Relaxed structures: Pt2Se3Te

One point defect at a time was put into Pt2Se3Te: Se vacancy (site 2 of 3); Se-on-Pt antisite (site 1 of 3); Se interstitial. The perfect cell has 36 atoms. Its lattice was held, and the atoms relaxed.

Pt2Se3Te (P-3m1), relaxed in PBE+D3(BJ) (VASP):
{"group": "P-3m1", "cell": {"a": 3.848, "c": 19.421}, "sites": [["Pt", "1a", 0, 0, 0], ["Pt", "1b", 0, 0, 0.5], ["Pt", "2c", 0, 0, 0.2416], ["Se", "2d", "1/3", "2/3", 0.0639], ["Se", "2d", "1/3", "2/3", 0.3052], ["Se", "2d", "1/3", "2/3", 0.8228], ["Te", "2d", "1/3", "2/3", 0.5754]]}

A neutral Se vacancy (site 2 of 3) in Pt2Se3Te (P-3m1), 36-atom cell, relaxed in PBE+D3(BJ) (VASP):
{"group": "P31m", "cell": {"a": 6.665, "c": 19.421}, "sites": [["Pt", "3c", 0, 0.665, 0.7598], ["Pt", "3c", 0, 0.6651, 0.2401], ["Pt", "3c", 0, 0.6657, 0.4999], ["Pt", "3c", 0, 0.6691, 0.9994], ["Se", "1a", 0, 0, 0.3021], ["Se", "1a", 0, 0, 0.8288], ["Se", "2b", "1/3", "2/3", 0.0617], ["Se", "2b", "1/3", "2/3", 0.3039], ["Se", "2b", "1/3", "2/3", 0.8235], ["Se", "3c", 0, 0.3143, 0.9383], ["Se", "3c", 0, 0.329, 0.6965], ["Se", "3c", 0, 0.3319, 0.1749], ["Te", "1a", 0, 0, 0.5758], ["Te", "2b", "1/3", "2/3", 0.5752], ["Te", "3c", 0, 0.3329, 0.4246]]}

A neutral Se-on-Pt antisite (site 1 of 3) in Pt2Se3Te (P-3m1), 36-atom cell, relaxed in PBE+D3(BJ) (VASP):
{"group": "P-31m", "cell": {"a": 6.665, "c": 19.421}, "sites": [["Pt", "1b", 0, 0, 0.5], ["Pt", "2c", "1/3", "2/3", 0], ["Pt", "2d", "1/3", "2/3", 0.5], ["Pt", "2e", 0, 0, 0.2435], ["Pt", "4h", "1/3", "2/3", 0.2431], ["Se", "1a", 0, 0, 0], ["Se", "6k", 0, 0.3333, 0.3064], ["Se", "6k", 0, 0.3334, 0.8218], ["Se", "6k", 0, 0.3517, 0.0688], ["Te", "6k", 0, 0.3334, 0.5751]]}

A neutral Se interstitial in Pt2Se3Te (P-3m1), 36-atom cell, relaxed in PBE+D3(BJ) (VASP):
37
Lattice="0 6.6654 0 -5.7724 -3.3327 0 0 0 19.4211" pbc="T T T"
Pt -3.935 -0.057 0.144
Pt -0.091 -0.05 0.144
Pt -2.028 3.271 0.149
Se -3.938 2.168 1.356
Se -0.083 2.178 1.35
Se -2.002 5.502 1.35
Se -5.755 1.119 3.348
Se -3.829 -2.211 3.359
Se -1.904 1.12 3.359
Pt -5.742 -3.316 4.575
Pt -3.817 0.015 4.575
Pt -1.897 3.346 4.576
Se -5.732 -1.087 5.779
Se -3.812 2.241 5.78
Se -1.881 5.575 5.779
Te -5.655 1.177 7.884
Te -1.787 1.193 7.925
Te -3.707 4.519 7.925
Pt -3.718 0.095 9.316
Pt -5.623 3.395 9.316
Pt -1.773 3.418 9.352
Te -5.583 -1.081 10.783
Te -1.802 -0.964 10.783
Te -3.681 2.316 10.819
Se -1.338 3.669 12.935
Se -5.19 1.445 13.596
Se -4.106 -2.246 13.83
Se -2.072 0.897 13.83
Pt -3.98 -0.096 15.12
Pt -0.147 -0.069 15.12
Pt -2.259 3.137 15.077
Se -0.214 2.195 16.28
Se -2.053 5.38 16.28
Se -4.045 2.106 16.456
Se -3.952 -2.277 18.354
Se -2.022 1.046 18.354
Se -0.119 4.373 18.355
